Crystal record: CrRe2O9 (P4/mmm)

CrRe2O9 was derived from WRe2O9 (P4/mmm; itself made from ReO3 by substitution) by replacing W by Cr.

We optimised the atoms and lattice with plane-wave PBEsol in VASP, keeping the symmetry. For comparison we relaxed it with the machine-learned potential MACE-MPA-0.

Computing times, on virtual CPUs of a shared server
Method | k-points | One run
PBEsol (VASP) | 9×9×3 | 2.6 min on 2 CPUs
SCAN (VASP) | 9×9×3 | 9.7 min on 1 CPU
MACE-MPA-0 | n/a | under 1 s on 1 CPU
One run is the wall time to compute the 12-atom cell from scratch, at fixed geometry with those k-points, plus any analysis of its bands, orbitals and charges, which differs between methods.

The properties listed below are for a state with no moment on Cr. The density of states is a broadened average over interpolated bands, and can be 20% or more from the value at the Fermi level itself.

Formation energy (eV/atom): PBEsol gives −1.570
Volume per atom (Å³): PBEsol gives 12.84, MACE-MPA-0 gives 13.63
Density of states within 0.4 eV of E_F (states/eV per atom): PBEsol gives 0.24

It has no band gap in PBEsol, and the states at the Fermi level are mainly O p, Re d and Cr d.

At 0 K, MACE-MPA-0 finds it unstable, with imaginary vibration at the zone centre (down to 206i cm⁻¹).

The crystal is tetragonal (P4/mmm). Its primitive cell in POSCAR format:
CrRe2O9
1.0
3.7199 0 0
0 3.7199 0
0 0 11.131
O Cr Re
9 1 2
Direct
0 0 0.8338
0.5 0 0
0 0.5 0
0 0 0.5
0.5 0 0.6671
0 0.5 0.6671
0 0 0.1662
0.5 0 0.3329
0 0.5 0.3329
0 0 0
0 0 0.6715
0 0 0.3285